Relaxed structures: Nb2N

Films of Nb2N with (10-10) faces were cut to different thicknesses. Each has the bulk's composition, and bare surfaces. The in-plane lattice was held at the bulk's, and all atoms relaxed.

The (10-10) surface of Nb2N (P-31m), 4.6 Å film, relaxed in PBEsol:
9
Lattice="5.2629 0 0 0 4.9502 0 0 0 16.0404" pbc="T T F"
N 0 2.475 6.56
Nb 3.581 1.386 6.703
Nb 1.682 3.565 6.703
N 2.631 0 8.02
Nb 0.869 1.176 8.02
Nb 4.393 3.775 8.02
Nb 3.581 1.386 9.337
Nb 1.682 3.565 9.337
N 0 2.475 9.48

The (10-10) surface of Nb2N (P-31m), 9.1 Å film, relaxed in PBEsol:
18
Lattice="5.2629 0 0 0 4.9502 0 0 0 20.6009" pbc="T T F"
N 0 2.475 6.509
Nb 3.582 1.397 6.656
Nb 1.681 3.554 6.656
N 2.631 0 7.947
Nb 0.88 1.24 8.006
Nb 4.383 3.71 8.006
Nb 3.485 1.237 9.515
Nb 1.778 3.713 9.515
N 0 2.475 9.553
N 2.631 2.475 11.048
Nb 0.853 1.237 11.086
Nb 4.409 3.713 11.086
Nb 3.512 1.24 12.595
Nb 1.751 3.71 12.595
N 0 0 12.654
Nb 0.95 1.397 13.945
Nb 4.312 3.554 13.945
N 2.631 2.475 14.092

The (10-10) surface of Nb2N (P-31m), 13.7 Å film, relaxed in PBEsol:
27
Lattice="5.2629 0 0 0 4.9502 0 0 0 25.1614" pbc="T T F"
N 0 2.475 6.506
Nb 3.588 1.396 6.652
Nb 1.675 3.554 6.652
N 2.631 0 7.949
Nb 0.888 1.238 8
Nb 4.375 3.713 8
Nb 3.494 1.234 9.52
N 0 2.475 9.549
Nb 1.769 3.716 9.52
Nb 0.872 1.232 11.061
N 2.631 2.475 11.055
Nb 4.391 3.718 11.061
N 0 0 12.581
Nb 3.506 1.237 12.581
Nb 1.757 3.713 12.581
Nb 0.872 1.232 14.101
N 2.631 2.475 14.107
Nb 4.391 3.718 14.101
Nb 3.494 1.234 15.641
N 0 2.475 15.612
Nb 1.769 3.716 15.641
N 2.631 0 17.212
Nb 0.888 1.238 17.162
Nb 4.375 3.713 17.162
Nb 3.588 1.396 18.509
Nb 1.675 3.554 18.509
N 0 2.475 18.656

The (10-10) surface of Nb2N (P-31m), 18.2 Å film, relaxed in PBEsol:
36
Lattice="5.2629 0 0 0 4.9502 0 0 0 29.7219" pbc="T T F"
N 0 2.475 6.513
Nb 3.586 1.396 6.651
Nb 1.677 3.554 6.651
N 2.631 0 7.95
Nb 0.89 1.239 8
Nb 4.373 3.712 8
Nb 3.495 1.235 9.519
N 0 2.475 9.548
Nb 1.768 3.715 9.519
Nb 0.872 1.233 11.059
N 2.631 2.475 11.056
Nb 4.391 3.717 11.059
N 0 0 12.582
Nb 3.508 1.235 12.578
Nb 1.755 3.715 12.578
Nb 0.877 1.229 14.102
N 2.631 2.475 14.102
Nb 4.386 3.721 14.102
Nb 3.508 1.229 15.62
N 0 2.475 15.62
Nb 1.755 3.721 15.62
N 2.631 0 17.14
Nb 0.876 1.235 17.144
Nb 4.386 3.715 17.144
Nb 3.503 1.233 18.663
N 0 2.475 18.666
Nb 1.76 3.717 18.663
Nb 0.863 1.235 20.203
N 2.631 2.475 20.174
Nb 4.399 3.715 20.203
Nb 3.522 1.239 21.722
Nb 1.741 3.712 21.722
N 0 0 21.772
Nb 0.954 1.396 23.071
Nb 4.309 3.554 23.071
N 2.631 2.475 23.209
